Relaxed structures: InAuO

In InAuO, every Au atom was replaced by Li, Ag or Hg. Each began in the structure of InAuO, and the atoms and the lattice relaxed within its symmetry.

InHgO (Cmme), unstable to distortion according to a learned potential, relaxed in PBE (VASP):
{"group": "Cmme", "cell": {"a": 6.45, "b": 6.815, "c": 6.49}, "sites": [["Hg", "4c", 0, 0, 0], ["In", "4f", 0.25, 0.25, 0.5], ["O", "4g", 0, 0.25, 0.8075]]}

InAgO (Cmme), held on the lattice of InAuO, relaxed in PBE (VASP):
{"group": "Cmme", "cell": {"a": 6.407, "b": 8.48, "c": 4.765}, "sites": [["Ag", "4e", 0.25, 0.25, 0], ["In", "4d", 0, 0, 0.5], ["O", "4g", 0, 0.25, 0.7186]]}
